Relaxed structures: TiVSn2S8

Biaxial strain was applied to TiVSn2S8 in the (0001) plane. Positive strain is tensile. The atoms and the rest of the lattice relaxed, so that the only stress is the imposed one.

TiVSn2S8 (P-3m1), -1.2% biaxial strain in the (0001) plane, spin-polarized, relaxed in rVV10:
{"group": "P-3m1", "cell": {"a": 3.536, "c": 23.286}, "sites": [["S", "2d", "1/3", "2/3", 0.0575], ["S", "2d", "1/3", "2/3", 0.3147], ["S", "2d", "1/3", "2/3", 0.5594], ["S", "2d", "1/3", "2/3", 0.819], ["Sn", "2c", 0, 0, 0.2479], ["Ti", "1b", 0, 0, 0.5], ["V", "1a", 0, 0, 0]]}

TiVSn2S8 (P-3m1), -2.4% biaxial strain in the (0001) plane, spin-polarized, relaxed in rVV10:
{"group": "P-3m1", "cell": {"a": 3.493, "c": 23.494}, "sites": [["S", "2d", "1/3", "2/3", 0.0578], ["S", "2d", "1/3", "2/3", 0.3149], ["S", "2d", "1/3", "2/3", 0.5597], ["S", "2d", "1/3", "2/3", 0.8188], ["Sn", "2c", 0, 0, 0.2481], ["Ti", "1b", 0, 0, 0.5], ["V", "1a", 0, 0, 0]]}

TiVSn2S8 (P-3m1), -3.6% biaxial strain in the (0001) plane, spin-polarized, relaxed in rVV10:
{"group": "P-3m1", "cell": {"a": 3.45, "c": 23.693}, "sites": [["S", "2d", "1/3", "2/3", 0.058], ["S", "2d", "1/3", "2/3", 0.3151], ["S", "2d", "1/3", "2/3", 0.5599], ["S", "2d", "1/3", "2/3", 0.8187], ["Sn", "2c", 0, 0, 0.2482], ["Ti", "1b", 0, 0, 0.5], ["V", "1a", 0, 0, 0]]}

TiVSn2S8 (P-3m1), -3.6% biaxial strain in the (0001) plane, other dimensions held, spin-polarized, relaxed in rVV10:
{"group": "P-3m1", "cell": {"a": 3.45, "c": 23.044}, "sites": [["S", "2d", "1/3", "2/3", 0.0594], ["S", "2d", "1/3", "2/3", 0.3167], ["S", "2d", "1/3", "2/3", 0.5613], ["S", "2d", "1/3", "2/3", 0.8205], ["Sn", "2c", 0, 0, 0.2481], ["Ti", "1b", 0, 0, 0.5], ["V", "1a", 0, 0, 0]]}
